HfTa4C2N2 (C2/m)

This crystal was derived from HfZr4N4 (I4/m) by replacing Zr by Ta, then replacing 50% of the N by C in an ordered pattern.

How was it computed?
r2SCAN: meta-GGA DFT (VASP), gave the structure
PET-OMAD-S: machine-learned potential, relaxed for itself

Computing times, on virtual CPUs of a shared Intel Xeon server
Method | k-points | One run
r2SCAN (VASP) | 8×8×8 | not given
r2SCAN (GPAW) | 8×8×8 | 16 min on 8 CPUs
PET-OMAD-S | n/a | under 1 s on 1 CPU
One run is the wall time to compute the 9-atom cell from scratch, at fixed geometry with those k-points, plus any analysis of its bands, orbitals and charges, which differs between methods.

The formation energy's elemental references include diamond-cubic C. The density of states is a broadened average over interpolated bands, and can be 20% or more from the value at the Fermi level itself.

Where are the atoms?
The crystal is monoclinic (C2/m). Its primitive cell in JSON:
{"lattice_angstrom": [[-3.5011, 3.5256, 2.2232], [3.5011, -3.5256, 2.2232], [3.4748, 3.4993, -2.2232]], "species": ["N", "N", "C", "C", "Ta", "Ta", "Ta", "Ta", "Hf"], "fractional": [[0.0969, 0.6956, 0.7925], [0.9031, 0.3044, 0.2075], [0.3039, 0.1, 0.4039], [0.6961, 0.9, 0.5961], [0.2037, 0.3956, 0.5994], [0.7963, 0.6044, 0.4006], [0.5997, 0.1906, 0.7903], [0.4003, 0.8094, 0.2097], [0.0, 0.0, 0.0]]}

What is known of its stability?
At 0 K, PET-OMAD-S finds no imaginary vibration in a supercell of 72 atoms. Its r2SCAN energy of mixing from HfTa4N4 and HfTa4C4 in the I4/m structure is +8 meV/atom.

What does the calculation predict?
Property | r2SCAN | PET-OMAD-S
Formation energy (eV/atom) | −0.965 | −0.979
Volume per atom (Å³) | 12.11 | 11.86
Bulk modulus (GPa) | n/a | 252
Density of states within 0.4 eV of E_F (states/eV per atom) | 0.36 | n/a

It has no band gap in r2SCAN, and the states at the Fermi level are mainly Ta d.